Relaxed structures: Zr2CoNi

Biaxial strain was applied to Zr2CoNi in the (001) plane. Positive strain is tensile. Indices refer to the conventional cell of the ordered crystal (P21/m). The atoms and the rest of the lattice relaxed, so that the only stress is the imposed one.

Zr2CoNi (P21/m), relaxed in HISS (our DFT code):
{"group": "P2_1/m", "cell": {"a": 5.245, "b": 4.076, "c": 6.279, "beta": 107.57}, "sites": [["Co", "2e", 0.322, 0.25, 0.7081], ["Ni", "2e", 0.3314, 0.25, 0.2053], ["Zr", "2e", 0.2223, 0.75, 0.4342], ["Zr", "2e", 0.2273, 0.75, 0.9276]]}

Zr2CoNi (P21/m), relaxed in HSE06 (our DFT code):
{"group": "P2_1/m", "cell": {"a": 5.242, "b": 4.065, "c": 6.331, "beta": 107.63}, "sites": [["Co", "2e", 0.3222, 0.25, 0.7085], ["Ni", "2e", 0.3317, 0.25, 0.2056], ["Zr", "2e", 0.2214, 0.75, 0.434], ["Zr", "2e", 0.226, 0.75, 0.9278]]}

Zr2CoNi (P21/m), relaxed in LDA (CP2K):
{"group": "P2_1/m", "cell": {"a": 5.112, "b": 3.95, "c": 6.412, "beta": 108.22}, "sites": [["Co", "2e", 0.3245, 0.25, 0.7093], ["Ni", "2e", 0.331, 0.25, 0.2054], ["Zr", "2e", 0.2211, 0.75, 0.4331], ["Zr", "2e", 0.2216, 0.75, 0.9281]]}

Zr2CoNi (P21/m), -1% biaxial strain in the (001) plane, relaxed in r2SCAN (our DFT code):
{"group": "P2_1/m", "cell": {"a": 5.174, "b": 3.993, "c": 6.548, "beta": 107.24}, "sites": [["Co", "2e", 0.3251, 0.25, 0.7107], ["Ni", "2e", 0.3344, 0.25, 0.2065], ["Zr", "2e", 0.2208, 0.75, 0.9288], ["Zr", "2e", 0.221, 0.75, 0.4348]]}

Zr2CoNi (P21/m), -1% biaxial strain in the (001) plane, relaxed in PBEsol (our DFT code):
{"group": "P2_1/m", "cell": {"a": 5.097, "b": 3.972, "c": 6.546, "beta": 107.73}, "sites": [["Co", "2e", 0.3272, 0.25, 0.7106], ["Ni", "2e", 0.334, 0.25, 0.2066], ["Zr", "2e", 0.2194, 0.75, 0.4338], ["Zr", "2e", 0.2195, 0.75, 0.9282]]}

Zr2CoNi (P21/m), -1% biaxial strain in the (001) plane, relaxed in r2SCAN+rVV10 (our DFT code):
{"group": "P2_1/m", "cell": {"a": 5.157, "b": 3.984, "c": 6.521, "beta": 107.19}, "sites": [["Co", "2e", 0.3249, 0.25, 0.7108], ["Ni", "2e", 0.3342, 0.25, 0.2065], ["Zr", "2e", 0.2204, 0.75, 0.9289], ["Zr", "2e", 0.2209, 0.75, 0.4348]]}

Zr2CoNi (P21/m), -1% biaxial strain in the (001) plane, relaxed in HSE06 (our DFT code):
{"group": "P2_1/m", "cell": {"a": 5.191, "b": 4.023, "c": 6.385, "beta": 106.6}, "sites": [["Co", "2e", 0.3194, 0.25, 0.71], ["Ni", "2e", 0.3333, 0.25, 0.2063], ["Zr", "2e", 0.2222, 0.75, 0.4367], ["Zr", "2e", 0.224, 0.75, 0.9296]]}

Zr2CoNi (P21/m), -0.5% biaxial strain in the (001) plane, relaxed in r2SCAN (our DFT code):
{"group": "P2_1/m", "cell": {"a": 5.2, "b": 4.013, "c": 6.517, "beta": 107.66}, "sites": [["Co", "2e", 0.3256, 0.25, 0.7102], ["Ni", "2e", 0.334, 0.25, 0.2063], ["Zr", "2e", 0.221, 0.75, 0.4342], ["Zr", "2e", 0.2217, 0.75, 0.9283]]}

Zr2CoNi (P21/m), -0.5% biaxial strain in the (001) plane, relaxed in PBEsol (our DFT code):
{"group": "P2_1/m", "cell": {"a": 5.123, "b": 3.992, "c": 6.51, "beta": 108.01}, "sites": [["Co", "2e", 0.3273, 0.25, 0.7103], ["Ni", "2e", 0.3336, 0.25, 0.2064], ["Zr", "2e", 0.2196, 0.75, 0.4334], ["Zr", "2e", 0.2203, 0.75, 0.928]]}

Zr2CoNi (P21/m), -0.5% biaxial strain in the (001) plane, relaxed in r2SCAN+rVV10 (our DFT code):
{"group": "P2_1/m", "cell": {"a": 5.183, "b": 4.005, "c": 6.49, "beta": 107.59}, "sites": [["Co", "2e", 0.3253, 0.25, 0.7103], ["Ni", "2e", 0.3338, 0.25, 0.2063], ["Zr", "2e", 0.221, 0.75, 0.4342], ["Zr", "2e", 0.2212, 0.75, 0.9285]]}

Zr2CoNi (P21/m), -0.5% biaxial strain in the (001) plane, relaxed in HSE06 (our DFT code):
{"group": "P2_1/m", "cell": {"a": 5.217, "b": 4.043, "c": 6.355, "beta": 107.1}, "sites": [["Co", "2e", 0.321, 0.25, 0.7093], ["Ni", "2e", 0.3324, 0.25, 0.2061], ["Zr", "2e", 0.2218, 0.75, 0.4354], ["Zr", "2e", 0.225, 0.75, 0.9288]]}

Zr2CoNi (P21/m), +0.5% biaxial strain in the (001) plane, relaxed in r2SCAN (our DFT code):
{"group": "P2_1/m", "cell": {"a": 5.252, "b": 4.054, "c": 6.461, "beta": 108.58}, "sites": [["Co", "2e", 0.3269, 0.25, 0.7088], ["Ni", "2e", 0.3328, 0.25, 0.2057], ["Zr", "2e", 0.2208, 0.75, 0.4325], ["Zr", "2e", 0.2237, 0.75, 0.9271]]}

Zr2CoNi (P21/m), +0.5% biaxial strain in the (001) plane, relaxed in PBEsol (our DFT code):
{"group": "P2_1/m", "cell": {"a": 5.174, "b": 4.032, "c": 6.447, "beta": 108.75}, "sites": [["Co", "2e", 0.3279, 0.25, 0.7092], ["Ni", "2e", 0.3327, 0.25, 0.2058], ["Zr", "2e", 0.2198, 0.75, 0.4321], ["Zr", "2e", 0.2221, 0.75, 0.927]]}

Zr2CoNi (P21/m), +0.5% biaxial strain in the (001) plane, relaxed in r2SCAN+rVV10 (our DFT code):
{"group": "P2_1/m", "cell": {"a": 5.235, "b": 4.045, "c": 6.434, "beta": 108.54}, "sites": [["Co", "2e", 0.3266, 0.25, 0.7088], ["Ni", "2e", 0.3326, 0.25, 0.2055], ["Zr", "2e", 0.2207, 0.75, 0.4323], ["Zr", "2e", 0.2232, 0.75, 0.9271]]}

Zr2CoNi (P21/m), +0.5% biaxial strain in the (001) plane, relaxed in HSE06 (our DFT code):
{"group": "P2_1/m", "cell": {"a": 5.268, "b": 4.084, "c": 6.31, "beta": 108.16}, "sites": [["Co", "2e", 0.3232, 0.25, 0.7075], ["Ni", "2e", 0.331, 0.25, 0.2051], ["Zr", "2e", 0.2212, 0.75, 0.4326], ["Zr", "2e", 0.2271, 0.75, 0.9268]]}

Zr2CoNi (P21/m), +1% biaxial strain in the (001) plane, relaxed in r2SCAN (our DFT code):
{"group": "P2_1/m", "cell": {"a": 5.278, "b": 4.074, "c": 6.435, "beta": 109.12}, "sites": [["Co", "2e", 0.3278, 0.25, 0.7078], ["Ni", "2e", 0.332, 0.25, 0.2052], ["Zr", "2e", 0.2205, 0.75, 0.4312], ["Zr", "2e", 0.2249, 0.75, 0.9261]]}

Zr2CoNi (P21/m), +1% biaxial strain in the (001) plane, relaxed in PBEsol (our DFT code):
{"group": "P2_1/m", "cell": {"a": 5.2, "b": 4.052, "c": 6.42, "beta": 109.21}, "sites": [["Co", "2e", 0.3284, 0.25, 0.7084], ["Ni", "2e", 0.3321, 0.25, 0.2053], ["Zr", "2e", 0.2197, 0.75, 0.4312], ["Zr", "2e", 0.2231, 0.75, 0.9263]]}

Zr2CoNi (P21/m), +1% biaxial strain in the (001) plane, relaxed in r2SCAN+rVV10 (our DFT code):
{"group": "P2_1/m", "cell": {"a": 5.261, "b": 4.065, "c": 6.408, "beta": 109.1}, "sites": [["Co", "2e", 0.3275, 0.25, 0.7076], ["Ni", "2e", 0.3318, 0.25, 0.205], ["Zr", "2e", 0.2203, 0.75, 0.4309], ["Zr", "2e", 0.2243, 0.75, 0.926]]}

Zr2CoNi (P21/m), +1% biaxial strain in the (001) plane, relaxed in HISS (our DFT code):
{"group": "P2_1/m", "cell": {"a": 5.296, "b": 4.117, "c": 6.242, "beta": 108.77}, "sites": [["Co", "2e", 0.3241, 0.25, 0.7056], ["Ni", "2e", 0.33, 0.25, 0.2037], ["Zr", "2e", 0.2217, 0.75, 0.4311], ["Zr", "2e", 0.2293, 0.75, 0.9253]]}

Zr2CoNi (P21/m), +1% biaxial strain in the (001) plane, relaxed in HSE06 (our DFT code):
{"group": "P2_1/m", "cell": {"a": 5.294, "b": 4.104, "c": 6.291, "beta": 108.7}, "sites": [["Co", "2e", 0.3242, 0.25, 0.7065], ["Ni", "2e", 0.3303, 0.25, 0.2044], ["Zr", "2e", 0.221, 0.75, 0.4312], ["Zr", "2e", 0.2281, 0.75, 0.9258]]}

Zr2CoNi (P21/m), +1% biaxial strain in the (001) plane, relaxed in LDA (CP2K):
{"group": "P2_1/m", "cell": {"a": 5.163, "b": 3.989, "c": 6.355, "beta": 109.05}, "sites": [["Co", "2e", 0.3253, 0.25, 0.7083], ["Ni", "2e", 0.3301, 0.25, 0.2047], ["Zr", "2e", 0.2212, 0.75, 0.4318], ["Zr", "2e", 0.2233, 0.75, 0.9271]]}

Zr2CoNi (P21/m), +1% biaxial strain in the (001) plane, other dimensions held, relaxed in r2SCAN (our DFT code):
{"group": "P2_1/m", "cell": {"a": 5.278, "b": 4.074, "c": 6.494, "beta": 108.26}, "sites": [["Co", "2e", 0.3272, 0.25, 0.7093], ["Ni", "2e", 0.3336, 0.25, 0.2061], ["Zr", "2e", 0.2215, 0.75, 0.4333], ["Zr", "2e", 0.2244, 0.75, 0.9276]]}

Zr2CoNi (P21/m), +1% biaxial strain in the (001) plane, other dimensions held, relaxed in PBEsol (our DFT code):
{"group": "P2_1/m", "cell": {"a": 5.2, "b": 4.052, "c": 6.484, "beta": 108.53}, "sites": [["Co", "2e", 0.3283, 0.25, 0.7095], ["Ni", "2e", 0.3334, 0.25, 0.2062], ["Zr", "2e", 0.2203, 0.75, 0.4327], ["Zr", "2e", 0.2228, 0.75, 0.9274]]}

Zr2CoNi (P21/m), +1% biaxial strain in the (001) plane, other dimensions held, relaxed in r2SCAN+rVV10 (our DFT code):
{"group": "P2_1/m", "cell": {"a": 5.261, "b": 4.065, "c": 6.467, "beta": 108.22}, "sites": [["Co", "2e", 0.3269, 0.25, 0.7093], ["Ni", "2e", 0.3334, 0.25, 0.206], ["Zr", "2e", 0.2213, 0.75, 0.4331], ["Zr", "2e", 0.2238, 0.75, 0.9277]]}

Zr2CoNi (P21/m), +1% biaxial strain in the (001) plane, other dimensions held, relaxed in HSE06 (our DFT code):
{"group": "P2_1/m", "cell": {"a": 5.295, "b": 4.104, "c": 6.337, "beta": 107.81}, "sites": [["Co", "2e", 0.3234, 0.25, 0.7081], ["Ni", "2e", 0.3319, 0.25, 0.2056], ["Zr", "2e", 0.222, 0.75, 0.4336], ["Zr", "2e", 0.2279, 0.75, 0.9275]]}
